Relaxed structures: Ta3Sn

In Ta3Sn, one Ta atom in 24 was replaced by V, Hf or W. All runs used one cell of 32 atoms, in which the atoms and the lattice relaxed.

V substituting for Ta in Ta3Sn (Pm-3n), 1 in 24, relaxed in r2SCAN:
{"group": "I-4m2", "cell": {"a": 10.575, "c": 10.531}, "sites": [["Sn", "8i", 0, 0.2508, 0.3747], ["Sn", "8i", 0, 0.2524, 0.8729], ["Ta", "2a", 0, 0, 0], ["Ta", "2b", 0, 0, 0.5], ["Ta", "2c", 0, 0.5, 0.25], ["Ta", "4e", 0, 0, 0.2497], ["Ta", "4f", 0, 0.5, 0.5059], ["Ta", "16j", 0.1251, 0.2499, 0.1242], ["Ta", "16j", 0.1254, 0.2499, 0.6243], ["V", "2d", 0, 0.5, 0.75]]}

V substituting for Ta in Ta3Sn (Pm-3n), 1 in 24, relaxed in PBEsol:
{"group": "I-4m2", "cell": {"a": 10.513, "c": 10.46}, "sites": [["Sn", "8i", 0, 0.2508, 0.3746], ["Sn", "8i", 0, 0.2526, 0.8728], ["Ta", "2a", 0, 0, 0], ["Ta", "2b", 0, 0, 0.5], ["Ta", "2c", 0, 0.5, 0.25], ["Ta", "4e", 0, 0, 0.2495], ["Ta", "4f", 0, 0.5, 0.506], ["Ta", "16j", 0.1252, 0.2499, 0.1242], ["Ta", "16j", 0.1253, 0.2499, 0.6243], ["V", "2d", 0, 0.5, 0.75]]}

V substituting for Ta in Ta3Sn (Pm-3n), 1 in 24, relaxed in HSE06:
{"group": "I-4m2", "cell": {"a": 10.568, "c": 10.535}, "sites": [["Sn", "8i", 0, 0.2508, 0.3749], ["Sn", "8i", 0, 0.2518, 0.8733], ["Ta", "2a", 0, 0, 0], ["Ta", "2b", 0, 0, 0.5], ["Ta", "2c", 0, 0.5, 0.25], ["Ta", "4e", 0, 0, 0.2498], ["Ta", "4f", 0, 0.5, 0.5073], ["Ta", "16j", 0.1249, 0.2501, 0.1244], ["Ta", "16j", 0.1253, 0.2503, 0.6245], ["V", "2d", 0, 0.5, 0.75]]}

V substituting for Ta in Ta3Sn (Pm-3n), 1 in 24, relaxed in HISS:
{"group": "I-4m2", "cell": {"a": 10.544, "c": 10.52}, "sites": [["Sn", "8i", 0, 0.2506, 0.3751], ["Sn", "8i", 0, 0.2513, 0.8737], ["Ta", "2a", 0, 0, 0], ["Ta", "2b", 0, 0, 0.5], ["Ta", "2c", 0, 0.5, 0.25], ["Ta", "4e", 0, 0, 0.2498], ["Ta", "4f", 0, 0.5, 0.5073], ["Ta", "16j", 0.1249, 0.2501, 0.1246], ["Ta", "16j", 0.1253, 0.2504, 0.6244], ["V", "2d", 0, 0.5, 0.75]]}

Hf substituting for Ta in Ta3Sn (Pm-3n), 1 in 24, relaxed in r2SCAN:
{"group": "I-4m2", "cell": {"a": 10.603, "c": 10.616}, "sites": [["Hf", "2d", 0, 0.5, 0.75], ["Sn", "8i", 0, 0.2489, 0.8751], ["Sn", "8i", 0, 0.2496, 0.3741], ["Ta", "2a", 0, 0, 0], ["Ta", "2b", 0, 0, 0.5], ["Ta", "2c", 0, 0.5, 0.25], ["Ta", "4e", 0, 0, 0.2498], ["Ta", "4f", 0, 0.5, 0.0045], ["Ta", "16j", 0.1248, 0.2499, 0.1255], ["Ta", "16j", 0.1251, 0.2482, 0.6228]]}

Hf substituting for Ta in Ta3Sn (Pm-3n), 1 in 24, relaxed in PBEsol:
{"group": "I-4m2", "cell": {"a": 10.538, "c": 10.546}, "sites": [["Hf", "2d", 0, 0.5, 0.75], ["Sn", "8i", 0, 0.2489, 0.8751], ["Sn", "8i", 0, 0.2496, 0.3743], ["Ta", "2a", 0, 0, 0], ["Ta", "2b", 0, 0, 0.5], ["Ta", "2c", 0, 0.5, 0.25], ["Ta", "4e", 0, 0, 0.2498], ["Ta", "4f", 0, 0.5, 0.0041], ["Ta", "16j", 0.1248, 0.2498, 0.1254], ["Ta", "16j", 0.1252, 0.2484, 0.6232]]}

Hf substituting for Ta in Ta3Sn (Pm-3n), 1 in 24, relaxed in HSE06:
{"group": "I-4m2", "cell": {"a": 10.597, "c": 10.629}, "sites": [["Hf", "2d", 0, 0.5, 0.75], ["Sn", "8i", 0, 0.2488, 0.875], ["Sn", "8i", 0, 0.2498, 0.3738], ["Ta", "2a", 0, 0, 0], ["Ta", "2b", 0, 0, 0.5], ["Ta", "2c", 0, 0.5, 0.25], ["Ta", "4e", 0, 0, 0.2496], ["Ta", "4f", 0, 0.5, 0.0048], ["Ta", "16j", 0.1246, 0.25, 0.1262], ["Ta", "16j", 0.125, 0.2474, 0.6213]]}

Hf substituting for Ta in Ta3Sn (Pm-3n), 1 in 24, relaxed in HISS:
{"group": "I-4m2", "cell": {"a": 10.579, "c": 10.596}, "sites": [["Hf", "2d", 0, 0.5, 0.75], ["Sn", "8i", 0, 0.2487, 0.8749], ["Sn", "8i", 0, 0.25, 0.3739], ["Ta", "2a", 0, 0, 0], ["Ta", "2b", 0, 0, 0.5], ["Ta", "2c", 0, 0.5, 0.25], ["Ta", "4e", 0, 0, 0.2498], ["Ta", "4f", 0, 0.5, 0.0043], ["Ta", "16j", 0.1247, 0.2501, 0.1263], ["Ta", "16j", 0.1252, 0.2472, 0.6213]]}

W substituting for Ta in Ta3Sn (Pm-3n), 1 in 24, relaxed in r2SCAN:
{"group": "I-4m2", "cell": {"a": 10.564, "c": 10.577}, "sites": [["Sn", "8i", 0, 0.2504, 0.3753], ["Sn", "8i", 0, 0.2505, 0.8749], ["Ta", "2a", 0, 0, 0], ["Ta", "2b", 0, 0, 0.5], ["Ta", "2c", 0, 0.5, 0.25], ["Ta", "4e", 0, 0, 0.2501], ["Ta", "4f", 0, 0.5, 0.5036], ["Ta", "16j", 0.1247, 0.2506, 0.6256], ["Ta", "16j", 0.1252, 0.2502, 0.1248], ["W", "2d", 0, 0.5, 0.75]]}

W substituting for Ta in Ta3Sn (Pm-3n), 1 in 24, relaxed in PBEsol:
{"group": "I-4m2", "cell": {"a": 10.504, "c": 10.504}, "sites": [["Sn", "8i", 0, 0.2504, 0.3753], ["Sn", "8i", 0, 0.2506, 0.8749], ["Ta", "2a", 0, 0, 0], ["Ta", "2b", 0, 0, 0.5], ["Ta", "2c", 0, 0.5, 0.25], ["Ta", "4e", 0, 0, 0.25], ["Ta", "4f", 0, 0.5, 0.5032], ["Ta", "16j", 0.1247, 0.2506, 0.6256], ["Ta", "16j", 0.1253, 0.2502, 0.1248], ["W", "2d", 0, 0.5, 0.75]]}

W substituting for Ta in Ta3Sn (Pm-3n), 1 in 24, relaxed in HSE06:
{"group": "I-4m2", "cell": {"a": 10.56, "c": 10.571}, "sites": [["Sn", "8i", 0, 0.2504, 0.3754], ["Sn", "8i", 0, 0.2505, 0.875], ["Ta", "2a", 0, 0, 0], ["Ta", "2b", 0, 0, 0.5], ["Ta", "2c", 0, 0.5, 0.25], ["Ta", "4e", 0, 0, 0.2501], ["Ta", "4f", 0, 0.5, 0.5038], ["Ta", "16j", 0.1247, 0.2507, 0.6256], ["Ta", "16j", 0.1252, 0.2501, 0.1249], ["W", "2d", 0, 0.5, 0.75]]}

W substituting for Ta in Ta3Sn (Pm-3n), 1 in 24, relaxed in HISS:
{"group": "I-4m2", "cell": {"a": 10.537, "c": 10.55}, "sites": [["Sn", "8i", 0, 0.2503, 0.3753], ["Sn", "8i", 0, 0.2506, 0.8751], ["Ta", "2a", 0, 0, 0], ["Ta", "2b", 0, 0, 0.5], ["Ta", "2c", 0, 0.5, 0.25], ["Ta", "4e", 0, 0, 0.2499], ["Ta", "4f", 0, 0.5, 0.5037], ["Ta", "16j", 0.1247, 0.2507, 0.6256], ["Ta", "16j", 0.1253, 0.2501, 0.1249], ["W", "2d", 0, 0.5, 0.75]]}
